Relaxed structures: AgCl

In AgCl, one Ag atom in 16 (site 1 of 4) was replaced by Cu, Zn or Cd. All runs used one cell of 32 atoms, in which the atoms and the lattice relaxed.

AgCl (R3m), relaxed in HSE06:
{"group": "R3m", "cell": {"a": 4.288, "c": 41.751}, "sites": [["Ag", "3a", 0, 0, 0.4166], ["Ag", "3a", 0, 0, 0.5832], ["Ag", "3a", 0, 0, 0.8332], ["Ag", "3a", 0, 0, 0.9998], ["Cl", "3a", 0, 0, 0.3536], ["Cl", "3a", 0, 0, 0.5203], ["Cl", "3a", 0, 0, 0.7703], ["Cl", "3a", 0, 0, 0.9369]]}

AgCl (R3m), relaxed in revPBE0:
{"group": "R3m", "cell": {"a": 4.347, "c": 42.506}, "sites": [["Ag", "3a", 0, 0, 0.0003], ["Ag", "3a", 0, 0, 0.1669], ["Ag", "3a", 0, 0, 0.417], ["Ag", "3a", 0, 0, 0.5835], ["Cl", "3a", 0, 0, 0.063], ["Cl", "3a", 0, 0, 0.2295], ["Cl", "3a", 0, 0, 0.4796], ["Cl", "3a", 0, 0, 0.6462]]}

Cu substituting for Ag (site 1 of 4) in AgCl (R3m), 1 in 16, relaxed in PBEsol:
{"group": "R3m", "cell": {"a": 8.264, "c": 40.477}, "sites": [["Ag", "3a", 0, 0, 0.4178], ["Ag", "3a", 0, 0, 0.5823], ["Ag", "3a", 0, 0, 0.828], ["Ag", "9b", 0.0071, 0.5036, 0.8343], ["Ag", "9b", 0.0088, 0.5044, 0.5845], ["Ag", "9b", 0.169, 0.3381, 0.3343], ["Ag", "9b", 0.1705, 0.341, 0.7469], ["Cl", "3a", 0, 0, 0.3548], ["Cl", "3a", 0, 0, 0.5197], ["Cl", "3a", 0, 0, 0.766], ["Cl", "3a", 0, 0, 0.9434], ["Cl", "9b", 0.003, 0.5015, 0.7712], ["Cl", "9b", 0.0088, 0.5044, 0.5216], ["Cl", "9b", 0.1668, 0.3336, 0.271], ["Cl", "9b", 0.1804, 0.3607, 0.6841], ["Cu", "3a", 0, 0, 0.0002]]}

Cu substituting for Ag (site 1 of 4) in AgCl (R3m), 1 in 16, relaxed in r2SCAN:
{"group": "R3m", "cell": {"a": 8.412, "c": 40.959}, "sites": [["Ag", "3a", 0, 0, 0.4189], ["Ag", "3a", 0, 0, 0.5828], ["Ag", "3a", 0, 0, 0.8238], ["Ag", "9b", 0.0104, 0.5052, 0.8364], ["Ag", "9b", 0.012, 0.506, 0.5843], ["Ag", "9b", 0.1686, 0.3372, 0.3343], ["Ag", "9b", 0.1749, 0.3498, 0.747], ["Cl", "3a", 0, 0, 0.3554], ["Cl", "3a", 0, 0, 0.5196], ["Cl", "3a", 0, 0, 0.762], ["Cl", "3a", 0, 0, 0.944], ["Cl", "9b", 0.0015, 0.5008, 0.9372], ["Cl", "9b", 0.0027, 0.5014, 0.7723], ["Cl", "9b", 0.0171, 0.5086, 0.521], ["Cl", "9b", 0.1806, 0.3611, 0.6837], ["Cu", "3a", 0, 0, 0.0011]]}

Cu substituting for Ag (site 1 of 4) in AgCl (R3m), 1 in 16, relaxed in HSE06:
{"group": "R3m", "cell": {"a": 8.51, "c": 41.555}, "sites": [["Ag", "3a", 0, 0, 0.1705], ["Ag", "3a", 0, 0, 0.4169], ["Ag", "3a", 0, 0, 0.5819], ["Ag", "9b", 0.002, 0.501, 0.9995], ["Ag", "9b", 0.006, 0.503, 0.586], ["Ag", "9b", 0.1686, 0.3373, 0.4993], ["Ag", "9b", 0.1706, 0.3412, 0.749], ["Cl", "3a", 0, 0, 0.0572], ["Cl", "3a", 0, 0, 0.2331], ["Cl", "3a", 0, 0, 0.4798], ["Cl", "3a", 0, 0, 0.6451], ["Cl", "9b", 0.0249, 0.5125, 0.649], ["Cl", "9b", 0.1668, 0.3336, 0.396], ["Cl", "9b", 0.1681, 0.3362, 0.5625], ["Cl", "9b", 0.1696, 0.3392, 0.8121], ["Cu", "3a", 0, 0, 0.9999]]}

Cu substituting for Ag (site 1 of 4) in AgCl (R3m), 1 in 16, relaxed in revPBE0:
{"group": "R3m", "cell": {"a": 8.636, "c": 42.163}, "sites": [["Ag", "3a", 0, 0, 0.4179], ["Ag", "3a", 0, 0, 0.5828], ["Ag", "3a", 0, 0, 0.83], ["Ag", "9b", 0.004, 0.502, 0.834], ["Ag", "9b", 0.0075, 0.5038, 0.5845], ["Ag", "9b", 0.1675, 0.3349, 0.3337], ["Ag", "9b", 0.1695, 0.3389, 0.7476], ["Cl", "3a", 0, 0, 0.3547], ["Cl", "3a", 0, 0, 0.52], ["Cl", "3a", 0, 0, 0.7672], ["Cl", "3a", 0, 0, 0.9429], ["Cl", "9b", 0.0024, 0.5012, 0.7708], ["Cl", "9b", 0.0052, 0.5026, 0.5212], ["Cl", "9b", 0.1668, 0.3337, 0.2706], ["Cl", "9b", 0.1791, 0.3581, 0.6845], ["Cu", "3a", 0, 0, 0.0003]]}

Zn substituting for Ag (site 1 of 4) in AgCl (R3m), 1 in 16, relaxed in PBEsol:
{"group": "R3m", "cell": {"a": 8.263, "c": 40.854}, "sites": [["Ag", "3a", 0, 0, 0.1756], ["Ag", "3a", 0, 0, 0.4222], ["Ag", "3a", 0, 0, 0.5707], ["Ag", "9b", 0.0045, 0.5022, 0.4163], ["Ag", "9b", 0.0105, 0.5052, 0.5872], ["Ag", "9b", 0.1756, 0.3511, 0.4979], ["Ag", "9b", 0.1829, 0.3658, 0.3341], ["Cl", "3a", 0, 0, 0.0576], ["Cl", "3a", 0, 0, 0.2367], ["Cl", "3a", 0, 0, 0.4832], ["Cl", "3a", 0, 0, 0.6361], ["Cl", "9b", 0.0074, 0.5037, 0.0619], ["Cl", "9b", 0.0268, 0.5134, 0.6505], ["Cl", "9b", 0.1731, 0.3462, 0.5609], ["Cl", "9b", 0.1755, 0.351, 0.8114], ["Zn", "3a", 0, 0, 0.0013]]}

Cd substituting for Ag (site 1 of 4) in AgCl (R3m), 1 in 16, relaxed in PBEsol:
{"group": "R3m", "cell": {"a": 8.369, "c": 40.718}, "sites": [["Ag", "3a", 0, 0, 0.4193], ["Ag", "3a", 0, 0, 0.5813], ["Ag", "3a", 0, 0, 0.832], ["Ag", "9b", 0.003, 0.5015, 0.8337], ["Ag", "9b", 0.0094, 0.5047, 0.999], ["Ag", "9b", 0.1674, 0.3348, 0.7506], ["Ag", "9b", 0.1693, 0.3386, 0.9161], ["Cd", "3a", 0, 0, 0.9999], ["Cl", "3a", 0, 0, 0.3558], ["Cl", "3a", 0, 0, 0.5191], ["Cl", "3a", 0, 0, 0.7694], ["Cl", "3a", 0, 0, 0.937], ["Cl", "9b", 0.0014, 0.5007, 0.3535], ["Cl", "9b", 0.0019, 0.501, 0.7707], ["Cl", "9b", 0.0024, 0.5012, 0.5203], ["Cl", "9b", 0.1679, 0.3358, 0.27]]}

Cd substituting for Ag (site 1 of 4) in AgCl (R3m), 1 in 16, relaxed in r2SCAN:
{"group": "R3m", "cell": {"a": 8.59, "c": 40.577}, "sites": [["Ag", "3a", 0, 0, 0.1687], ["Ag", "3a", 0, 0, 0.4189], ["Ag", "3a", 0, 0, 0.5777], ["Ag", "9b", 0.0024, 0.5012, 0.5822], ["Ag", "9b", 0.0065, 0.5033, 0.4162], ["Ag", "9b", 0.1694, 0.3387, 0.4982], ["Ag", "9b", 0.1724, 0.3449, 0.3333], ["Cd", "3a", 0, 0, 0], ["Cl", "3a", 0, 0, 0.0634], ["Cl", "3a", 0, 0, 0.2328], ["Cl", "3a", 0, 0, 0.4827], ["Cl", "3a", 0, 0, 0.6435], ["Cl", "9b", 0.0028, 0.5014, 0.6481], ["Cl", "9b", 0.0037, 0.5018, 0.064], ["Cl", "9b", 0.1685, 0.337, 0.5631], ["Cl", "9b", 0.169, 0.3381, 0.8137]]}
